Relaxed structures: TaNbAs2O10

One point defect at a time was put into TaNbAs2O10: O vacancy (site 1 of 10); O vacancy (site 2 of 10). The perfect cell has 28 atoms. Its lattice was held, and the atoms relaxed.

A neutral O vacancy (site 1 of 10) in TaNbAs2O10 (Pm), 28-atom cell, relaxed in PBE (VASP):
27
Lattice="-3.8225 -4.4338 -0.0335 -3.8225 4.4338 0.0335 3.8225 -0.1638 -11.5425" pbc="T T T"
O -0.044 -2.188 -10.081
Ta -3.826 -0.417 -10.053
Ta 0.004 -0.417 -10.053
O 0.044 2.246 -10.047
O -1.911 0.01 -9.673
O 1.911 -0.055 -9.577
O -3.792 0.045 -7.962
O -0.03 0.045 -7.962
O -1.911 2.322 -7.579
Nb -1.911 0.575 -7.492
O -1.911 -2.386 -7.397
Nb 1.911 0.322 -7.442
O -1.911 0.284 -5.665
O -1.911 4.21 -5.539
O -1.911 -2.175 -4.459
As -1.911 -3.766 -4.1
As -1.911 0.44 -3.807
O -1.911 2.08 -3.608
O -4.312 -0.038 -3.219
O 0.489 -0.038 -3.219
O -3.16 -2.252 -1.879
O -4.485 2.181 -1.846
As -4.135 -0.982 -1.684
As -3.51 3.452 -1.65
O -5.734 -1.271 -0.989
O -3.606 0.113 -0.42
O -0.216 0.113 -0.42

A neutral O vacancy (site 2 of 10) in TaNbAs2O10 (Pm), 28-atom cell, relaxed in PBE (VASP):
27
Lattice="-3.8225 -4.4338 -0.0335 -3.8225 4.4338 0.0335 3.8225 -0.1638 -11.5425" pbc="T T T"
Ta -3.823 -0.542 -9.857
O 0 2.13 -9.892
Ta 0 -0.813 -9.811
O 0 -2.592 -9.706
O -1.876 -0.293 -9.365
O 1.876 -0.293 -9.365
O 0 -0.26 -7.664
O -3.823 -0.185 -7.744
O -1.965 -2.506 -7.251
Nb -1.914 0.192 -7.246
Nb 1.914 0.192 -7.246
O -1.858 1.928 -7.217
O -5.507 -0.181 -5.352
O -2.138 -0.181 -5.352
O 0 1.146 -4.794
As -2.225 -3.528 -4.107
As -1.597 0.906 -4.074
O -1.252 -2.25 -3.947
O -2.57 2.184 -3.913
O -6.219 -0.044 -2.547
O -1.426 -0.044 -2.547
O -3.823 -2.169 -2.213
As -3.823 -0.533 -1.962
As -3.823 3.691 -1.659
O -3.823 2.095 -1.326
O -3.823 -4.279 -0.231
O -3.823 -0.402 -0.121
